Relaxed structures: AgCoS2

In AgCoS2, a fraction x of the S atoms was replaced by Se. Every composition used one cell of 12 atoms with 6 of these sites, and the atoms and the lattice relaxed.

AgCoS2 (R-3m), relaxed in r2SCAN (our DFT code):
{"group": "R-3m", "cell": {"a": 3.349, "c": 21.198}, "sites": [["Ag", "3a", 0, 0, 0], ["Co", "3b", 0, 0, 0.5], ["S", "6c", 0, 0, 0.1125]]}

AgCoS2 (R-3m), relaxed in PBEsol (our DFT code):
{"group": "R-3m", "cell": {"a": 3.31, "c": 20.909}, "sites": [["Ag", "3b", 0, 0, 0.5], ["Co", "3a", 0, 0, 0], ["S", "6c", 0, 0, 0.3869]]}

AgCoS2 (R-3m), relaxed in r2SCAN+rVV10 (our DFT code):
{"group": "R-3m", "cell": {"a": 3.329, "c": 21.16}, "sites": [["Ag", "3b", 0, 0, 0.5], ["Co", "3a", 0, 0, 0], ["S", "6c", 0, 0, 0.3877]]}

AgCoS2 (started in R-3m), relaxed in HSE06 (VASP):
{"group": "C2/m", "cell": {"a": 5.818, "b": 3.359, "c": 7.312, "beta": 105.46}, "sites": [["Ag", "2b", 0, 0.5, 0], ["Co", "2c", 0, 0, 0.5], ["S", "4i", 0.1124, 0.5, 0.3378]]}

Ag3Co3SeS5 (Cm), relaxed in PBEsol (our DFT code):
{"group": "Cm", "cell": {"a": 5.783, "b": 10.011, "c": 7.303, "beta": 105.42}, "sites": [["Ag", "2a", 0.3247, 0.5, 0.0153], ["Ag", "4b", 0.3377, 0.1656, 0.9969], ["Co", "2a", 0.3264, 0, 0.4956], ["Co", "4b", 0.3357, 0.3298, 0.4972], ["S", "2a", 0.4437, 0.5, 0.3451], ["S", "4b", 0.2201, 0.1663, 0.6566], ["S", "4b", 0.4476, 0.1653, 0.3361], ["Se", "2a", 0.223, 0.5, 0.6704]]}

Ag3Co3SeS5 (Cm), relaxed in r2SCAN+rVV10 (our DFT code):
{"group": "Cm", "cell": {"a": 5.816, "b": 10.066, "c": 7.383, "beta": 105.28}, "sites": [["Ag", "2a", 0.3357, 0.5, 0.0145], ["Ag", "4b", 0.3334, 0.1664, 0.997], ["Co", "2a", 0.3267, 0, 0.4968], ["Co", "4b", 0.3353, 0.3301, 0.4971], ["S", "2a", 0.4442, 0.5, 0.3424], ["S", "4b", 0.22, 0.1666, 0.6592], ["S", "4b", 0.446, 0.1653, 0.3338], ["Se", "2a", 0.224, 0.5, 0.6721]]}

Ag3Co3SeS5 (Cm), relaxed in HSE06 (VASP):
{"group": "Cm", "cell": {"a": 5.869, "b": 10.163, "c": 7.383, "beta": 105.5}, "sites": [["Ag", "2a", 0.3297, 0.5, 0.9859], ["Ag", "4b", 0.3338, 0.1662, 0.0029], ["Co", "2a", 0.3398, 0, 0.5029], ["Co", "4b", 0.3315, 0.3302, 0.5028], ["S", "2a", 0.2223, 0.5, 0.6568], ["S", "4b", 0.2206, 0.1653, 0.665], ["S", "4b", 0.4468, 0.1666, 0.3415], ["Se", "2a", 0.443, 0.5, 0.3299]]}

AgCoSeS (Cm), relaxed in PBEsol (our DFT code):
{"group": "Cm", "cell": {"a": 5.886, "b": 10.179, "c": 7.439, "beta": 105.68}, "sites": [["Ag", "2a", 0.3026, 0.5, 0.0217], ["Ag", "4b", 0.3471, 0.175, 0.9845], ["Co", "2a", 0.3214, 0, 0.5005], ["Co", "4b", 0.3411, 0.3332, 0.505], ["S", "2a", 0.443, 0.5, 0.3534], ["S", "4b", 0.2227, 0.1678, 0.6539], ["Se", "2a", 0.2193, 0.5, 0.6765], ["Se", "4b", 0.446, 0.1662, 0.3305]]}

AgCoSeS (Cm), relaxed in r2SCAN+rVV10 (our DFT code):
{"group": "Cm", "cell": {"a": 5.914, "b": 10.236, "c": 7.508, "beta": 105.27}, "sites": [["Ag", "2a", 0.332, 0.5, 0.9793], ["Ag", "4b", 0.3354, 0.1682, 0.0146], ["Co", "2a", 0.344, 0, 0.4972], ["Co", "4b", 0.3265, 0.3334, 0.4968], ["S", "2a", 0.2202, 0.5, 0.6498], ["S", "4b", 0.4458, 0.1682, 0.3432], ["Se", "2a", 0.4439, 0.5, 0.322], ["Se", "4b", 0.2222, 0.1653, 0.6712]]}

AgCoSeS (Cm), relaxed in HSE06 (VASP):
{"group": "Cm", "cell": {"a": 5.972, "b": 10.337, "c": 7.509, "beta": 105.49}, "sites": [["Ag", "2a", 0.3374, 0.5, 0.02], ["Ag", "4b", 0.3299, 0.1669, 0.9858], ["Co", "2a", 0.3231, 0, 0.5028], ["Co", "4b", 0.3399, 0.3335, 0.5029], ["S", "2a", 0.4468, 0.5, 0.3504], ["S", "4b", 0.2206, 0.1681, 0.6561], ["Se", "2a", 0.2226, 0.5, 0.6758], ["Se", "4b", 0.4446, 0.1653, 0.3306]]}

Ag3Co3Se5S (Cm), relaxed in PBEsol (our DFT code):
{"group": "Cm", "cell": {"a": 5.966, "b": 10.361, "c": 7.586, "beta": 105.71}, "sites": [["Ag", "2a", 0.2013, 0, 0.9843], ["Ag", "4b", 0.1407, 0.3078, 0.0029], ["Co", "2a", 0.1771, 0.5, 0.5071], ["Co", "4b", 0.1658, 0.163, 0.5018], ["S", "2a", 0.0591, 0, 0.653], ["Se", "2a", 0.2848, 0, 0.3318], ["Se", "4b", 0.0576, 0.331, 0.6673], ["Se", "4b", 0.2748, 0.3315, 0.3399]]}

Ag3Co3Se5S (Cm), relaxed in r2SCAN+rVV10 (our DFT code):
{"group": "Cm", "cell": {"a": 6.019, "b": 10.422, "c": 7.636, "beta": 105.28}, "sites": [["Ag", "2a", 0.1686, 0, 0.0149], ["Ag", "4b", 0.1675, 0.3313, 0.9969], ["Co", "2a", 0.1593, 0.5, 0.4966], ["Co", "4b", 0.1686, 0.1631, 0.4969], ["S", "2a", 0.2809, 0, 0.3445], ["Se", "2a", 0.0535, 0, 0.6699], ["Se", "4b", 0.0556, 0.3317, 0.6615], ["Se", "4b", 0.2771, 0.3333, 0.3316]]}

Ag3Co3Se5S (Cm), relaxed in HSE06 (VASP):
{"group": "Cm", "cell": {"a": 6.079, "b": 10.528, "c": 7.642, "beta": 105.58}, "sites": [["Ag", "2a", 0.1708, 0, 0.0144], ["Ag", "4b", 0.1659, 0.3331, 0.9971], ["Co", "2a", 0.1599, 0.5, 0.4971], ["Co", "4b", 0.1686, 0.1633, 0.497], ["S", "2a", 0.2811, 0, 0.345], ["Se", "2a", 0.054, 0, 0.6682], ["Se", "4b", 0.0556, 0.3318, 0.6603], ["Se", "4b", 0.2771, 0.3334, 0.3333]]}

AgCoSe2 (C2/m), relaxed in r2SCAN (our DFT code):
{"group": "C2/m", "cell": {"a": 6.115, "b": 3.53, "c": 7.711, "beta": 105.38}, "sites": [["Ag", "2b", 0, 0.5, 0], ["Co", "2c", 0, 0, 0.5], ["Se", "4i", 0.112, 0.5, 0.3363]]}

AgCoSe2 (C2/m), relaxed in PBEsol (our DFT code):
{"group": "C2/m", "cell": {"a": 6.024, "b": 3.477, "c": 7.642, "beta": 105.3}, "sites": [["Ag", "2b", 0, 0.5, 0], ["Co", "2c", 0, 0, 0.5], ["Se", "4i", 0.1121, 0.5, 0.3373]]}

AgCoSe2 (C2/m), relaxed in r2SCAN+rVV10 (our DFT code):
{"group": "C2/m", "cell": {"a": 6.07, "b": 3.507, "c": 7.691, "beta": 105.26}, "sites": [["Ag", "2b", 0, 0.5, 0], ["Co", "2c", 0, 0, 0.5], ["Se", "4i", 0.1117, 0.5, 0.3356]]}
